Relaxed structures from a DFT study of interstitial As in HfS2 (P-3m1)

They can include metastable forms and reference structures, such as a clean host or a free molecule. Learned potentials proposed many of the starting structures, and made any amorphous part.

A periodic cell (AsHf36S72, charge +1), relaxed in r2SCAN+rVV10:
109
Lattice="10.8913 -6.2881 -5.8801 0 12.5762 -5.8801 10.8913 6.2881 5.8801" pbc="T T T"
S 12.661 1.063 -7.396
S 14.505 4.214 -7.352
S 10.855 -2.113 -7.348
S 9.047 1.054 -7.338
S 7.247 4.183 -7.323
S 10.862 4.195 -7.339
S 5.433 7.329 -7.322
S 9.058 7.333 -7.323
S 12.68 7.352 -7.293
S 16.343 7.351 -7.287
S 14.534 10.357 -7.294
S 3.614 10.47 -7.32
S 7.243 10.476 -7.325
S 10.9 10.493 -7.281
S 18.122 10.483 -7.27
Hf 10.856 -0.004 -5.934
Hf 9.055 3.145 -5.881
Hf 12.682 3.161 -5.935
Hf 7.242 6.276 -5.889
Hf 10.867 6.273 -5.889
Hf 14.511 6.29 -5.893
Hf 5.427 9.422 -5.887
Hf 9.038 9.425 -5.9
Hf 3.618 12.561 -5.885
Hf 7.24 12.572 -5.881
Hf 12.64 9.414 -5.802
Hf 16.383 9.402 -5.776
Hf 18.187 12.53 -5.775
Hf 10.836 12.563 -5.792
Hf 14.488 12.581 -5.724
S 10.894 -4.189 -4.468
S 9.075 -1.045 -4.466
S 12.713 -1.046 -4.55
S 7.248 2.094 -4.451
S 10.895 2.084 -4.487
S 14.509 2.072 -4.546
S 5.43 5.233 -4.455
S 12.694 5.222 -4.467
S 16.324 5.215 -4.468
S 3.618 8.373 -4.454
S 7.246 8.374 -4.457
S 5.421 11.52 -4.451
S 9.058 5.232 -4.448
S 10.849 8.368 -4.432
S 14.504 8.377 -4.426
S 18.18 8.358 -4.417
S 1.813 11.515 -4.447
S 9.019 11.503 -4.422
S 12.67 11.516 -4.369
S 16.332 11.515 -4.368
S 19.995 11.498 -4.416
As 14.592 -0.04 -2.45
S 1.799 1.021 -1.461
S 5.43 1.009 -1.47
S 3.613 4.154 -1.528
S 7.276 4.169 -1.493
S 9.091 7.346 -1.469
S 5.457 7.352 -1.53
S 7.262 10.487 -1.46
S 9.062 1.027 -1.413
S 19.949 1.015 -1.402
S 12.549 1.123 -1.378
S 16.451 1.081 -1.42
S 10.89 4.188 -1.412
S 14.504 4.16 -1.407
S 18.111 4.185 -1.413
S 12.69 7.333 -1.447
S 16.322 7.331 -1.446
S 10.883 10.477 -1.442
S 14.51 10.472 -1.444
S 9.069 13.62 -1.441
S 12.694 13.617 -1.443
S 10.88 16.757 -1.442
Hf 3.619 6.283 -0.224
Hf 1.795 3.116 -0.062
Hf 5.447 3.111 -0.086
Hf 7.273 6.282 -0.087
Hf 5.442 9.445 -0.063
Hf 9.057 3.137 -0.009
Hf 19.949 3.134 -0.011
Hf 10.875 6.286 -0.003
Hf 14.499 6.306 -0.025
Hf 18.143 6.295 -0.01
Hf 9.072 9.431 -0.006
Hf 12.696 9.432 -0.007
Hf 16.323 9.43 -0.009
Hf 7.259 12.558 -0.005
Hf 10.888 12.565 -0.005
Hf 14.51 12.567 -0.014
Hf 9.095 15.698 -0.014
Hf 12.7 15.707 -0.005
Hf 10.898 18.853 -0.003
Hf 12.682 3.181 0.087
Hf 16.304 3.193 0.076
S 5.436 5.229 1.297
S 3.624 2.111 1.383
S 7.221 2.104 1.413
S 9.036 5.249 1.408
S 16.316 5.265 1.446
S 7.23 8.365 1.379
S 10.876 8.386 1.427
S 14.51 8.379 1.425
S 9.071 11.517 1.431
S 12.697 11.521 1.427
S 10.884 14.661 1.433
S 10.854 2.107 1.483
S 14.503 2.11 1.511
S 18.134 2.094 1.451
S 12.693 5.279 1.456

A periodic cell (AsHf18S36, charge +1), relaxed in r2SCAN+rVV10:
55
Lattice="10.8913 0 0 5.4457 9.4321 0 0 0 11.7602" pbc="T T T"
Hf 10.882 6.288 0.029
Hf 9.103 3.134 0.105
Hf 12.666 3.122 0.122
Hf 7.265 6.317 0.08
Hf 14.513 6.322 0.089
Hf 9.024 9.419 0.119
Hf 12.74 9.419 0.107
Hf 5.422 3.14 0.154
S 10.874 2.038 1.498
S 3.617 2.093 1.549
S 7.253 2.093 1.517
S 9.071 5.244 1.499
S 12.701 5.241 1.495
S 5.435 5.253 1.502
S 7.206 8.395 1.492
S 10.883 8.394 1.492
S 14.539 8.393 1.496
S 1.794 1.045 4.437
S 5.431 1.013 4.401
S 9.069 1.041 4.437
S 3.593 4.205 4.397
S 7.268 4.204 4.394
S 10.879 4.204 4.429
S 5.429 7.33 4.44
S 9.074 7.324 4.435
S 12.687 7.324 4.433
Hf 5.433 3.143 5.697
Hf 9.081 3.145 5.848
Hf 12.676 3.145 5.85
Hf 7.263 6.3 5.852
Hf 10.88 6.282 5.905
Hf 14.489 6.294 5.864
Hf 9.056 9.412 5.856
Hf 12.697 9.407 5.859
Hf 16.322 9.429 5.875
S 7.242 2.095 7.247
S 3.617 2.096 7.253
S 10.875 2.102 7.303
S 5.433 5.222 7.262
S 9.057 5.232 7.305
S 12.697 5.229 7.313
S 7.252 8.373 7.305
S 10.875 8.389 7.311
S 14.501 8.374 7.307
As 5.459 3.152 9.308
S 5.414 0.942 10.369
S 1.826 1.059 10.375
S 9.042 1.063 10.369
S 3.485 4.225 10.365
S 10.888 4.187 10.404
S 7.411 4.259 10.35
S 5.438 7.3 10.357
S 9.066 7.351 10.396
S 12.718 7.357 10.392
Hf 16.331 9.431 11.729

A periodic cell (AsHf36S72, charge +1), relaxed in r2SCAN+rVV10:
109
Lattice="10.8913 -6.2881 -5.8801 0 12.5762 -5.8801 10.8913 6.2881 5.8801" pbc="T T T"
S 12.682 7.32 -7.356
S 16.337 7.301 -7.403
S 14.493 10.496 -7.4
S 18.181 10.496 -7.402
S 10.894 -2.096 -7.325
S 12.708 1.045 -7.327
S 9.053 1.056 -7.279
S 10.888 4.17 -7.292
S 14.519 4.165 -7.342
S 7.389 4.255 -7.289
S 5.444 7.308 -7.287
S 9.054 7.335 -7.29
S 3.628 10.479 -7.327
S 7.261 10.479 -7.326
S 10.871 10.492 -7.343
Hf 16.338 9.43 -6.096
Hf 10.918 -0.013 -5.9
Hf 12.717 3.138 -5.884
Hf 10.891 6.282 -5.89
Hf 14.511 6.263 -5.947
Hf 9.082 9.441 -5.887
Hf 12.681 9.431 -5.946
Hf 5.443 9.456 -5.905
Hf 7.31 -0.026 -5.791
Hf 9.12 3.114 -5.793
Hf 3.634 6.338 -5.797
Hf 7.253 6.337 -5.798
Hf 5.446 3.143 -5.708
S 14.531 8.387 -4.559
S 18.144 8.385 -4.559
S 16.335 11.515 -4.554
S 10.897 -4.199 -4.451
S 12.708 -1.053 -4.453
S 14.529 2.09 -4.45
S 12.725 5.246 -4.467
S 16.337 5.258 -4.494
S 10.908 8.39 -4.467
S 1.814 11.531 -4.453
S 5.445 11.527 -4.455
S 9.078 11.533 -4.451
S 12.723 11.518 -4.494
S 19.948 11.516 -4.496
S 9.113 -1.068 -4.427
S 7.282 2.083 -4.367
S 10.926 2.071 -4.423
S 9.08 5.243 -4.42
S 5.443 5.259 -4.366
S 3.633 8.421 -4.428
S 7.256 8.42 -4.431
As 16.342 9.427 -2.43
S 12.687 1.056 -1.464
S 16.335 1.075 -1.478
S 19.985 1.056 -1.463
S 7.261 10.453 -1.462
S 9.1 13.607 -1.479
S 10.911 16.777 -1.463
S 1.818 1.047 -1.442
S 5.446 1.043 -1.444
S 9.072 1.045 -1.443
S 3.63 4.189 -1.443
S 7.261 4.187 -1.443
S 10.887 4.192 -1.444
S 14.506 4.203 -1.413
S 18.166 4.207 -1.411
S 16.336 7.204 -1.404
S 5.444 7.33 -1.439
S 9.074 7.333 -1.445
S 12.729 7.346 -1.398
S 10.892 10.461 -1.412
S 14.395 10.543 -1.403
S 12.727 13.623 -1.414
Hf 14.509 0.021 -0.064
Hf 18.161 0.02 -0.065
Hf 7.272 12.551 -0.068
Hf 9.1 15.717 -0.067
Hf 0.007 0.003 -0.005
Hf 3.632 0.003 -0.009
Hf 7.26 0.003 -0.008
Hf 10.883 0.005 -0.004
Hf 1.821 3.139 -0.008
Hf 5.445 3.139 -0.014
Hf 9.07 3.136 -0.008
Hf 12.696 3.13 -0.007
Hf 16.336 3.145 -0.011
Hf 19.977 3.131 -0.008
Hf 3.633 6.281 -0.007
Hf 7.255 6.28 -0.007
Hf 10.865 6.276 -0.019
Hf 5.444 9.421 -0.004
Hf 9.064 9.428 -0.004
Hf 10.892 12.572 -0.01
Hf 12.701 15.727 -0.007
Hf 14.472 6.258 0.087
Hf 12.66 9.406 0.087
S 3.631 2.093 1.425
S 7.258 2.093 1.425
S 10.884 2.09 1.432
S 14.52 2.077 1.413
S 18.153 2.076 1.412
S 5.444 5.234 1.424
S 9.073 5.233 1.426
S 7.252 8.377 1.429
S 9.058 11.536 1.413
S 10.872 14.68 1.413
S 12.669 5.218 1.454
S 16.337 5.227 1.462
S 10.854 8.36 1.457
S 14.5 8.37 1.509
S 12.699 11.534 1.463

A periodic cell (AsHf36S72, charge +1), relaxed in r2SCAN+rVV10:
109
Lattice="10.8913 -6.2881 -5.8801 0 12.5762 -5.8801 10.8913 6.2881 5.8801" pbc="T T T"
S 14.423 4.185 -7.406
S 12.583 7.389 -7.386
S 16.28 7.398 -7.404
S 10.805 -2.065 -7.294
S 8.977 1.053 -7.26
S 12.614 1.056 -7.324
S 7.143 4.215 -7.277
S 10.781 4.213 -7.33
S 5.352 7.362 -7.308
S 8.972 7.374 -7.321
S 3.542 10.509 -7.307
S 7.175 10.51 -7.308
S 10.791 10.523 -7.324
S 14.434 10.54 -7.332
S 18.086 10.529 -7.324
Hf 14.437 6.318 -6.1
Hf 12.633 -3.116 -5.867
Hf 10.822 0.034 -5.861
Hf 14.441 0.024 -5.87
Hf 8.985 3.168 -5.875
Hf 12.612 3.155 -5.926
Hf 7.178 6.329 -5.878
Hf 10.785 6.321 -5.914
Hf 5.356 9.466 -5.878
Hf 8.983 9.47 -5.867
Hf 12.609 9.482 -5.916
Hf 16.264 9.482 -5.927
Hf 19.889 9.461 -5.869
Hf 18.072 12.59 -5.865
Hf 5.339 3.238 -5.78
Hf 7.234 -0.018 -5.731
S 16.262 5.265 -4.591
S 14.444 2.149 -4.488
S 9.003 5.281 -4.453
S 12.648 5.282 -4.536
S 10.818 8.41 -4.47
S 14.44 8.389 -4.537
S 18.051 8.398 -4.487
S 12.621 11.546 -4.456
S 10.82 -4.17 -4.428
S 9.041 -1.049 -4.383
S 12.633 -1.017 -4.433
S 7.17 2.134 -4.407
S 10.823 2.145 -4.447
S 5.35 5.303 -4.412
S 3.546 8.415 -4.442
S 7.175 8.416 -4.442
S 16.245 11.537 -4.449
S 1.736 11.557 -4.439
S 5.363 11.558 -4.448
S 8.992 11.561 -4.444
S 19.886 11.55 -4.434
As 14.569 6.258 -2.416
S 5.359 7.329 -1.46
S 7.209 10.492 -1.484
S 9.024 13.675 -1.458
S 1.728 1.08 -1.422
S 5.359 1.082 -1.427
S 8.992 1.088 -1.43
S 12.614 1.115 -1.398
S 16.271 1.112 -1.382
S 19.883 1.08 -1.415
S 14.481 4.119 -1.383
S 3.543 4.218 -1.427
S 7.173 4.228 -1.428
S 18.054 4.232 -1.354
S 10.824 4.257 -1.377
S 8.99 7.358 -1.387
S 16.384 7.378 -1.381
S 10.816 10.517 -1.388
S 14.42 10.478 -1.378
S 12.616 13.654 -1.428
S 10.809 16.802 -1.425
S 12.456 7.452 -1.33
Hf 5.369 9.439 -0.087
Hf 7.2 12.609 -0.086
Hf 3.547 0.029 -0.001
Hf 7.171 0.032 -0.001
Hf 10.801 0.026 -0.002
Hf 14.44 0.044 0.001
Hf 21.706 0.021 0.013
Hf 5.355 3.177 0.009
Hf 8.964 3.181 -0.006
Hf 19.919 3.154 0.014
Hf 7.17 6.326 0.019
Hf 8.982 9.466 0.015
Hf 10.796 12.609 0.019
Hf 14.418 12.626 -0.005
Hf 12.619 15.754 0.01
Hf 12.549 3.169 0.103
Hf 16.326 3.152 0.148
Hf 10.764 6.326 0.127
Hf 12.592 9.496 0.12
Hf 14.398 6.338 0.185
S 3.549 2.121 1.441
S 7.174 2.124 1.435
S 5.347 5.27 1.445
S 7.138 8.433 1.425
S 8.956 11.58 1.426
S 10.801 14.713 1.446
S 10.771 2.115 1.467
S 14.426 2.132 1.467
S 18.116 2.098 1.496
S 8.937 5.249 1.48
S 12.592 5.261 1.546
S 16.252 5.269 1.544
S 10.762 8.441 1.529
S 14.429 8.445 1.533
S 12.613 11.609 1.481

A periodic cell (AsHf18S36, charge +3), relaxed in r2SCAN+rVV10:
55
Lattice="10.8913 0 0 5.4457 9.4321 0 0 0 11.7602" pbc="T T T"
Hf 3.641 6.278 0.026
Hf 9.087 3.138 0.091
S 3.643 1.996 1.362
S 5.478 5.223 1.434
S 12.702 5.222 1.437
S 7.346 8.413 1.369
S 10.83 8.413 1.366
S 14.531 8.395 1.434
S 7.253 2.075 1.462
S 10.925 2.076 1.458
S 9.087 5.266 1.461
As 9.098 9.396 2.946
S 9.103 0.996 4.449
S 3.66 4.13 4.425
S 7.273 4.171 4.449
S 10.94 4.174 4.446
S 5.498 7.325 4.419
S 12.713 7.323 4.424
S 1.914 0.973 4.519
S 5.404 0.972 4.516
S 9.103 7.402 4.514
Hf 3.666 6.263 5.79
Hf 9.109 3.112 5.856
Hf 1.847 3.161 5.904
Hf 5.471 3.159 5.911
Hf 7.237 6.229 5.905
Hf 10.971 6.234 5.905
Hf 5.426 9.375 5.916
Hf 12.777 9.379 5.912
Hf 9.1 9.398 6.266
S 7.282 2.058 7.288
S 10.931 2.055 7.286
S 5.442 5.231 7.317
S 9.098 5.229 7.282
S 12.767 5.228 7.312
S 14.548 8.312 7.321
S 3.662 2.147 7.406
S 7.22 8.313 7.405
S 10.989 8.316 7.405
S 1.758 1.079 10.24
S 5.528 1.081 10.237
S 9.089 7.251 10.237
S 9.089 1.084 10.327
S 7.305 4.161 10.321
S 10.875 4.163 10.324
S 3.647 4.168 10.355
S 5.469 7.336 10.355
S 12.707 7.339 10.361
Hf 3.65 0.002 11.382
Hf 7.319 0.022 11.731
Hf 10.864 0.013 11.735
Hf 5.507 3.166 11.737
Hf 12.675 3.161 11.74
Hf 7.28 6.229 11.726
Hf 10.897 6.224 11.734

A periodic cell (AsHf36S72, charge +3), relaxed in r2SCAN+rVV10:
109
Lattice="10.8913 -6.2881 -5.8801 0 12.5762 -5.8801 10.8913 6.2881 5.8801" pbc="T T T"
S 9.075 1.031 -7.302
S 12.69 1.039 -7.301
S 7.255 4.194 -7.327
S 10.898 4.194 -7.325
S 14.501 4.211 -7.324
S 5.443 7.332 -7.311
S 9.075 7.333 -7.313
S 12.708 7.333 -7.31
S 16.308 7.341 -7.324
S 3.632 10.471 -7.325
S 7.261 10.479 -7.314
S 10.89 10.48 -7.313
S 14.519 10.471 -7.325
S 18.15 10.497 -7.304
S 10.816 -2.141 -7.226
Hf 5.454 3.159 -5.878
Hf 9.075 3.179 -5.906
Hf 12.698 3.156 -5.878
Hf 16.274 3.176 -5.922
Hf 3.661 6.304 -5.853
Hf 7.265 6.294 -5.88
Hf 10.884 6.295 -5.879
Hf 14.489 6.303 -5.853
Hf 18.093 6.324 -5.922
Hf 1.832 9.429 -5.881
Hf 5.459 9.428 -5.88
Hf 9.076 9.43 -5.879
Hf 12.692 9.43 -5.88
Hf 16.319 9.429 -5.881
Hf 7.267 12.564 -5.879
Hf 10.886 12.565 -5.879
Hf 7.259 0.068 -5.835
Hf 10.891 0.069 -5.835
Hf 0.064 12.536 -5.836
Hf 18.086 12.537 -5.836
Hf 9.075 -3.146 -5.488
S 12.69 -1.059 -4.457
S 14.535 2.102 -4.455
S 16.35 5.23 -4.456
S 18.151 8.366 -4.457
S 19.966 11.547 -4.463
S 7.267 2.122 -4.434
S 10.883 2.122 -4.433
S 5.451 5.237 -4.432
S 9.075 5.235 -4.449
S 12.698 5.235 -4.433
S 3.631 8.39 -4.435
S 7.261 8.38 -4.446
S 10.89 8.381 -4.445
S 14.52 8.39 -4.435
S 1.843 11.518 -4.435
S 5.443 11.526 -4.45
S 9.076 11.526 -4.446
S 12.708 11.527 -4.448
S 16.308 11.518 -4.435
S 10.959 -4.232 -4.345
S 9.076 -0.974 -4.342
S 9.075 7.26 -1.536
S 7.192 10.516 -1.533
S 10.959 10.515 -1.533
S 5.453 1.048 -1.445
S 9.076 1.049 -1.43
S 12.699 1.047 -1.447
S 1.802 1.055 -1.422
S 16.348 1.057 -1.422
S 3.616 4.182 -1.423
S 7.267 4.162 -1.446
S 10.884 4.162 -1.446
S 14.534 4.181 -1.422
S 5.461 7.344 -1.42
S 12.69 7.344 -1.42
S 16.352 7.329 -1.42
S 14.542 10.5 -1.445
S 9.077 13.605 -1.421
S 12.733 13.63 -1.445
S 10.892 16.785 -1.424
S 19.967 1.135 -1.349
S 18.226 4.147 -1.345
Hf 9.075 9.434 -0.388
Hf 3.663 -0.019 -0.026
Hf 14.488 -0.019 -0.026
Hf 1.878 3.109 0.046
Hf 5.453 3.127 0
Hf 9.076 3.105 0.026
Hf 12.697 3.125 0
Hf 16.272 3.11 0.047
Hf 7.261 6.215 -0.045
Hf 10.89 6.215 -0.046
Hf 3.63 6.286 0.001
Hf 14.521 6.285 0.001
Hf 12.77 9.465 -0.043
Hf 10.951 12.611 -0.042
Hf 9.075 15.719 -0.001
S 10.815 8.423 1.35
S 9.076 11.439 1.345
S 3.651 2.073 1.446
S 7.254 2.09 1.446
S 10.896 2.09 1.448
S 14.5 2.072 1.447
S 5.462 5.245 1.422
S 12.688 5.244 1.422
S 16.352 5.229 1.424
S 9.076 5.253 1.422
S 7.335 8.423 1.35
S 14.508 8.391 1.424
S 12.694 11.518 1.424
S 10.891 14.653 1.423
S 18.084 2.056 1.535
As 9.077 9.418 2.945

A periodic cell (AsHf18S36, charge +3), relaxed in HSE06:
55
Lattice="10.8913 0 0 5.4457 9.4321 0 0 0 11.7602" pbc="T T T"
Hf 10.851 6.267 0.226
S 3.622 2.096 1.333
S 7.204 2.098 1.332
S 10.856 2.121 1.307
S 5.416 5.195 1.334
S 7.259 8.348 1.309
S 14.462 8.355 1.315
S 8.983 5.189 1.408
S 12.733 5.195 1.406
S 10.862 8.435 1.404
S 1.786 1.033 4.424
S 5.42 0.987 4.436
S 9.07 1.02 4.415
S 3.571 4.2 4.43
S 7.247 4.183 4.428
S 10.849 4.23 4.406
S 9.087 7.281 4.41
S 12.623 7.287 4.432
S 5.415 7.36 4.405
As 10.846 6.259 5.468
Hf 5.408 3.122 5.83
Hf 3.659 6.289 5.846
Hf 7.171 6.278 5.841
Hf 3.578 0.01 5.857
Hf 7.27 0.019 5.853
Hf 1.801 3.098 5.853
Hf 9.02 3.081 5.851
Hf 16.315 9.426 5.914
S 3.595 2.078 7.276
S 7.22 2.089 7.283
S 10.861 2.112 7.293
S 5.418 5.207 7.28
S 7.25 8.352 7.291
S 14.492 8.366 7.295
S 8.928 5.167 7.356
S 12.803 5.18 7.375
S 10.879 8.51 7.395
Hf 10.859 6.274 8.465
S 1.79 1.038 10.239
S 5.416 1.01 10.216
S 9.038 1.038 10.24
S 3.58 4.194 10.215
S 7.245 4.188 10.21
S 10.863 4.289 10.244
S 5.414 7.316 10.242
S 9.141 7.271 10.246
S 12.578 7.267 10.25
Hf 5.414 3.129 11.59
Hf 3.604 0.032 11.678
Hf 7.227 0.028 11.681
Hf 1.828 3.111 11.677
Hf 8.997 3.109 11.679
Hf 7.187 6.245 11.681
Hf 3.635 6.252 11.684
Hf 16.306 9.42 11.669

A periodic cell (AsHf18S36, charge +2, net moment 1 μB), relaxed in HSE06:
55
Lattice="10.8913 0 0 5.4457 9.4321 0 0 0 11.7602" pbc="T T T"
Hf 5.449 3.143 0.055
Hf 9.061 3.162 0.102
Hf 12.695 3.183 0.074
Hf 7.313 6.257 0.084
Hf 14.468 6.263 0.066
Hf 9.121 9.409 0.093
Hf 12.675 9.431 0.107
Hf 16.321 9.428 0.434
S 3.608 2.085 1.465
S 7.232 2.105 1.513
S 5.436 5.269 1.458
S 9.096 5.263 1.507
S 12.674 5.256 1.494
S 10.878 8.348 1.507
S 10.893 2.182 1.593
S 7.326 8.343 1.578
S 14.44 8.334 1.591
S 1.894 1.101 4.396
S 9.009 1.09 4.409
S 5.441 7.251 4.396
S 5.455 1.087 4.48
S 3.66 4.178 4.494
S 7.237 4.171 4.48
S 10.9 4.164 4.532
S 9.105 7.328 4.475
S 12.728 7.348 4.522
Hf 0.015 0.006 5.554
Hf 3.658 0.002 5.88
Hf 7.212 0.024 5.891
Hf 1.868 3.17 5.923
Hf 9.019 3.178 5.901
Hf 3.638 6.25 5.916
Hf 7.274 6.273 5.886
Hf 10.887 6.291 5.934
Hf 5.443 3.147 5.996
S 7.206 8.417 7.239
S 10.891 1.988 7.293
S 14.611 8.445 7.296
S 3.615 2.073 7.373
S 7.28 2.083 7.377
S 9.064 5.24 7.355
S 12.719 5.239 7.361
S 5.455 5.274 7.368
S 10.89 8.401 7.352
As 10.884 0.006 8.87
S 5.444 1.033 10.396
S 3.615 4.193 10.389
S 7.272 4.194 10.393
S 10.879 4.161 10.38
S 9.054 7.349 10.37
S 12.72 7.36 10.376
S 1.722 0.991 10.453
S 9.129 1.016 10.508
S 5.442 7.447 10.457
Hf 10.891 6.287 11.752

A periodic cell (AsHf18S36, charge +1), relaxed in HSE06:
55
Lattice="10.8913 0 0 5.4457 9.4321 0 0 0 11.7602" pbc="T T T"
Hf 5.472 3.143 0.041
Hf 5.49 9.419 0.212
S 3.654 2.08 1.41
S 7.292 2.088 1.421
S 9.097 5.227 1.402
S 12.721 5.235 1.402
S 5.476 5.253 1.422
S 10.915 8.377 1.388
S 10.921 2.233 1.515
S 7.475 8.3 1.475
S 14.378 8.311 1.511
As 0.005 0.007 2.952
S 1.964 1.124 4.36
S 8.865 1.132 4.396
S 5.419 7.207 4.359
S 5.428 1.06 4.486
S 3.618 4.205 4.469
S 7.244 4.209 4.469
S 10.865 4.182 4.45
S 9.047 7.347 4.454
S 12.691 7.354 4.455
Hf 10.849 0.015 5.677
Hf 10.875 6.297 5.828
Hf 5.427 3.152 5.895
Hf 9.043 3.172 5.92
Hf 12.692 3.172 5.902
Hf 7.27 6.284 5.919
Hf 14.469 6.289 5.916
Hf 9.083 9.425 5.93
Hf 12.665 9.423 5.947
S 10.874 2.034 7.233
S 7.161 8.435 7.234
S 3.597 2.097 7.332
S 7.242 2.099 7.349
S 12.668 5.25 7.318
S 5.418 5.277 7.323
S 9.072 5.26 7.329
S 10.862 8.355 7.337
S 14.577 8.428 7.262
S 5.479 1.081 10.296
S 3.674 4.186 10.315
S 7.273 4.176 10.297
S 10.917 4.161 10.311
S 9.095 7.332 10.28
S 12.745 7.339 10.3
S 1.762 1.006 10.38
S 9.184 0.999 10.402
S 5.468 7.407 10.402
Hf 3.678 0.005 11.684
Hf 7.26 0.011 11.704
Hf 9.067 3.15 11.715
Hf 1.869 3.15 11.716
Hf 3.651 6.266 11.731
Hf 7.295 6.261 11.71
Hf 10.912 6.287 11.737

A periodic cell (AsHf18S36, net moment 1 μB), relaxed in HSE06:
55
Lattice="10.8913 0 0 5.4457 9.4321 0 0 0 11.7602" pbc="T T T"
Hf 7.232 6.189 0.001
Hf 1.79 3.009 0.203
S 7.226 1.989 1.324
S 14.494 8.283 1.345
S 3.821 1.885 1.361
S 10.653 1.864 1.391
S 5.418 5.11 1.361
S 9.052 5.115 1.381
S 7.238 8.305 1.356
S 10.849 8.282 1.351
S 12.704 5.334 1.51
As 12.666 3.358 2.811
S 1.825 1.047 4.362
S 3.881 4.43 4.44
S 5.48 1.185 4.47
S 9.09 1.189 4.481
S 7.287 4.304 4.518
S 10.664 4.429 4.472
S 12.728 7.432 4.489
S 5.478 7.455 4.487
S 9.098 7.452 4.495
Hf 12.726 3.307 5.562
Hf 3.682 0.125 5.902
Hf 7.288 0.109 5.856
Hf 10.887 0.121 5.912
Hf 7.277 6.399 5.922
Hf 5.487 3.268 5.978
Hf 9.081 3.26 6.006
Hf 10.9 6.417 5.971
Hf 14.563 6.412 5.952
S 3.546 2.267 7.214
S 11.024 2.262 7.236
S 12.736 5.268 7.243
S 7.286 8.532 7.325
S 14.54 8.519 7.346
S 7.27 2.173 7.377
S 5.475 5.364 7.404
S 9.083 5.375 7.411
S 10.914 8.533 7.351
S 5.434 0.923 10.192
S 9.031 0.933 10.203
S 7.247 4.13 10.236
S 1.785 1.026 10.329
S 3.508 4.058 10.344
S 5.441 7.215 10.252
S 9.036 7.206 10.251
S 12.675 7.179 10.289
S 10.954 4.057 10.375
Hf 5.429 3.03 11.596
Hf 9.028 3.026 11.633
Hf 5.414 9.337 11.648
Hf 9.057 9.337 11.642
Hf 3.669 6.201 11.661
Hf 10.795 6.201 11.683
Hf 12.68 9.32 11.685

A periodic cell (AsHf18S36, charge -1), relaxed in HSE06:
55
Lattice="10.8913 0 0 5.4457 9.4321 0 0 0 11.7602" pbc="T T T"
Hf 1.885 3.129 0.049
Hf 3.57 0.101 0.162
S 7.298 2.158 1.208
S 5.522 5.221 1.199
S 9.058 5.22 1.276
S 14.509 8.372 1.316
S 10.616 2.009 1.369
S 4.164 2.314 1.38
S 12.749 5.269 1.396
S 7.085 8.175 1.363
S 10.928 8.397 1.419
As 2.214 1.517 2.046
S 7.22 4.162 4.447
S 5.363 0.997 4.507
S 9.075 0.999 4.502
S 3.548 4.135 4.508
S 10.903 4.135 4.496
S 12.677 7.318 4.452
S 5.404 7.352 4.501
S 9.041 7.365 4.496
S 1.773 1.013 4.745
Hf 5.408 3.119 5.891
Hf 9.038 3.126 5.881
Hf 7.231 6.258 5.877
Hf 10.861 6.263 5.865
Hf 14.485 6.256 5.883
Hf 12.666 9.415 5.888
Hf 16.277 9.393 6.038
Hf 12.662 3.128 6.067
Hf 9.048 9.393 6.064
S 7.226 2.073 7.312
S 5.411 5.216 7.307
S 9.051 5.22 7.297
S 3.651 2.101 7.412
S 10.784 2.102 7.406
S 12.665 5.275 7.362
S 7.218 8.278 7.404
S 10.907 8.321 7.363
S 14.436 8.328 7.365
S 7.353 4.227 10.061
S 5.399 0.967 10.225
S 9.081 1.003 10.171
S 3.576 4.215 10.189
S 5.423 7.352 10.168
S 1.875 1.071 10.308
S 10.999 4.218 10.279
S 12.703 7.336 10.258
S 9.149 7.449 10.306
Hf 5.543 3.197 11.371
Hf 9.137 3.15 11.541
Hf 7.308 6.33 11.537
Hf 16.322 9.417 11.634
Hf 7.236 0.025 11.664
Hf 3.653 6.272 11.663
Hf 10.899 6.306 11.711

A periodic cell (AsHf18S36, charge +3), relaxed in DD-RSH-CAM:
55
Lattice="10.8913 0 0 5.4457 9.4321 0 0 0 11.7602" pbc="T T T"
Hf 10.851 6.269 0.233
S 3.624 2.096 1.335
S 7.203 2.099 1.334
S 10.857 2.122 1.313
S 5.416 5.194 1.336
S 7.259 8.349 1.314
S 14.462 8.355 1.32
S 8.98 5.188 1.412
S 12.736 5.193 1.411
S 10.863 8.439 1.412
S 1.786 1.033 4.42
S 5.42 0.985 4.428
S 9.071 1.019 4.41
S 3.571 4.201 4.423
S 7.245 4.182 4.421
S 10.849 4.24 4.409
S 9.096 7.277 4.412
S 12.614 7.282 4.433
S 5.414 7.36 4.403
As 10.846 6.259 5.474
Hf 7.269 0.02 5.85
Hf 5.407 3.12 5.826
Hf 9.018 3.081 5.849
Hf 3.657 6.289 5.843
Hf 7.172 6.277 5.838
Hf 3.58 0.01 5.855
Hf 1.803 3.099 5.851
Hf 16.316 9.427 5.913
S 3.595 2.078 7.277
S 7.218 2.089 7.284
S 10.862 2.115 7.293
S 5.417 5.207 7.279
S 7.252 8.351 7.292
S 14.491 8.366 7.295
S 8.922 5.163 7.356
S 12.808 5.177 7.377
S 10.88 8.517 7.397
Hf 10.858 6.274 8.46
S 1.79 1.037 10.238
S 5.417 1.008 10.212
S 9.038 1.037 10.237
S 3.579 4.195 10.212
S 7.247 4.189 10.207
S 10.863 4.291 10.248
S 5.413 7.316 10.239
S 9.142 7.27 10.248
S 12.577 7.267 10.251
Hf 5.414 3.129 11.587
Hf 3.605 0.031 11.679
Hf 7.227 0.027 11.682
Hf 1.828 3.111 11.678
Hf 8.998 3.107 11.679
Hf 7.187 6.246 11.681
Hf 3.635 6.252 11.685
Hf 16.306 9.421 11.671
